Crystal record: Fe9Se8 (Fm-3m)

This crystal was modelled from Co9Se8 (Fm-3m) by replacing Co by Fe.

Method
We optimised the atoms and lattice with plane-wave PBEsol in VASP, keeping the symmetry. For comparison we relaxed it with the machine-learned potential SevenNet-l3i5.

Computing times, on virtual CPUs of a shared Intel Xeon server
Method | k-points | One run
PBEsol (VASP) | 5×5×5 | not given
r2SCAN (VASP) | 5×5×5 | not given
OFR2 (VASP) | 5×5×5 | not given
SevenNet-l3i5 | n/a | 1 s on 1 CPU
PBEsol+DMFT (w2dynamics) | 6×6×6 | 18 min on 8 CPUs
One run is the wall time to compute the 17-atom cell from scratch, at fixed geometry with those k-points, plus any analysis of its bands, orbitals and charges, which differs between methods. DMFT's k-points and times are for primitive cells, which can have fewer atoms, and one run covers its bands and all the iterations of its loop.

Bulk Fe9Se8 was computed with parallel spins. At its relaxed geometry under PBEsol, one antiparallel start ends about 140 meV per magnetic atom higher, and no other order was tried.

Properties
Property | Method and value
Formation energy (eV/atom) | SevenNet-l3i5 gives −0.154
Volume per atom (Å³) | SevenNet-l3i5 gives 18.35

The hybrid HSE06 in the program VASP has no result, as it failed a test of convergence. Dynamical mean-field theory (PBEsol+DMFT in w2dynamics; U = 6.6 eV and J = 0.82 eV on Fe d; a static U of 3 eV on Se p) describes the paramagnet at 600 K. Such results depend on U and J, and some true Mott insulators stay metals. The paramagnet is a metal whose quasiparticles are damped, so its mass enhancement is rough. It has a mass enhancement of 4.6 and unscreened d moments of up to 1.8 μB.

Stability
At 0 K, SevenNet-l3i5 finds a vibration that is very soft or unstable.

Structure
data_Fe9Se8
_symmetry_space_group_name_H-M 'Fm-3m'
_symmetry_Int_Tables_number 225
_cell_length_a 10.345
_cell_length_b 10.345
_cell_length_c 10.345
_cell_angle_alpha 90
_cell_angle_beta 90
_cell_angle_gamma 90
loop_
_atom_site_label
_atom_site_fract_x
_atom_site_fract_y
_atom_site_fract_z
Fe1 0 0 0
Fe2 0.1175 0.1175 0.3825
Se1 0.25 0.25 0.25
Se2 0 0 0.2279